Tetragonal Y2AsPO8 from first principles

Y2AsPO8 was derived from AlAsO4 (I-4) by replacing 50% of the As by P in an ordered pattern, then replacing Al by Y.

How was it computed?
GPAW relaxed the cell in PBEsol, with GPAW's PBE PAW data sets, plane waves to 800 eV, Gaussian smearing of 0.02 eV. That geometry also served for the hybrid HSEsol (VASP). A copy was also relaxed with the machine-learned potential MACE-MPA-0.

Computing times, on virtual CPUs of a shared server
Method | k-points | One run
PBEsol (GPAW) | 3×3×3 | 7.8 min on 8 CPUs
r2SCAN+rVV10 (VASP) | 3×3×3 | not given
HSEsol (VASP) | 2×2×2 | not given
MACE-MPA-0 | n/a | under 1 s on 1 CPU
One run is the wall time to compute the 24-atom cell from scratch, at fixed geometry with those k-points, plus any analysis of its bands, orbitals and charges, which differs between methods.

An atom moved by 0.9 Å as the cell relaxed, so its bonds may not be those that it was built with. The formation energy's elemental references include orthorhombic P.

Where are the atoms?
data_Y2AsPO8
_symmetry_space_group_name_H-M 'I-42d'
_symmetry_Int_Tables_number 122
_cell_length_a 8.565
_cell_length_b 8.565
_cell_length_c 17.135
_cell_angle_alpha 90
_cell_angle_beta 90
_cell_angle_gamma 90
loop_
_atom_site_label
_atom_site_fract_x
_atom_site_fract_y
_atom_site_fract_z
O1 0.4057 0.1136 0.1978
O2 0.1246 0.1034 0.0572
Y1 0.2644 0.25 0.125
P1 0 0 0.5
As1 0 0 0

Y has 4 O at 2.09 Å; As has 4 O at 1.70 Å; P has 4 O at 1.55 Å.

What does the calculation predict?
Property | Method and value
Band gap (eV) | PBEsol gives 4.48, HSEsol gives 6.09
Formation energy (eV/atom) | PBEsol gives −2.537
Volume per atom (Å³) | PBEsol gives 26.19, MACE-MPA-0 gives 26.61
Bulk modulus (GPa) | MACE-MPA-0 gives 71

In PBEsol the gap is direct; the valence edge is mainly O p.

What is known of its stability?
At 0 K, MACE-MPA-0 finds no imaginary vibration at the zone centre.